Crystal record: BiSbV2O8 (I-4)

This crystal was modelled from BiVO4 (C2/c) by replacing 50% of the Bi by Sb in an ordered pattern.

How was it computed?
Structure relaxed by HSE06 in our DFT code. Relaxed separately: r2SCAN (our DFT code) and the machine-learned potential PET-MAD-S 1.6.

Computing times, on virtual CPUs of a shared AMD EPYC server
Method | k-points | One run
HSE06 (our DFT code) | 7×7×7 | 66 s on 8 CPUs
HSE06 (VASP) | 3×3×3 | not given
r2SCAN (our DFT code) | 7×7×7 | 1.8 min on 1 CPU
TM (VASP) | 7×7×7 | not given
r2SCAN+rVV10 (our DFT code) | 7×7×7 | 54 s on 1 CPU
RS-DDH (our DFT code) | 4×4×4 | 50 s on 2 CPUs
PET-MAD-S 1.6 | n/a | under 1 s on 1 CPU
One run is the wall time to compute the 12-atom cell from scratch, at fixed geometry with those k-points, plus any analysis of its bands, orbitals and charges, which differs between methods. One run of RS-DDH (our DFT code) leaves out the run for its permittivity. Semilocal runs correct the energies, forces and stresses of HSE06 (VASP) for a coarse k-mesh, and a single run's time leaves them out.

A machine-learned potential finds that this structure, once disturbed, distorts and gains at least 15 meV per atom. Spin-orbit coupling is left out of the properties listed below, though the crystal holds Bi and Sb.

Where are the atoms?
The crystal is tetragonal (I-4). Its primitive cell in extended XYZ format, in Å:
12
Lattice="3.5884 -5.7475 -0.0078 3.5884 5.7475 -0.0078 -3.5806 0 3.5962" pbc="T T T"
O -0.485 2.352 3.097
O 4.108 -2.323 0.511
O 2.291 2.352 2.281
O 1.278 -2.323 1.272
O 0.495 0.522 1.301
O 3.074 -0.55 2.306
O 4.892 0.522 0.481
O -1.268 -0.55 3.072
V 2.693 -1.437 0.891
V 0.903 1.437 2.689
Sb 2.693 4.311 0.891
Bi 0.903 -4.311 2.689

What does the calculation predict?
Property | HSE06 | r2SCAN | PET-MAD-S 1.6
Band gap (eV) | 2.80 | 1.83 | n/a
Formation energy (eV/atom) | −1.882 | −2.041 | n/a
Volume per atom (Å³) | 12.34 | 12.36 | 12.33
Harmonic-mean electron mass (m_e) | n/a | 1.031 | n/a
Harmonic-mean hole mass (m_e) | n/a | 1.23 | n/a

In HSE06 the gap is indirect.

What is known of its stability?
At 0 K, PBEsol in our DFT code finds it unstable, with imaginary vibration at the zone centre (down to 109i cm⁻¹).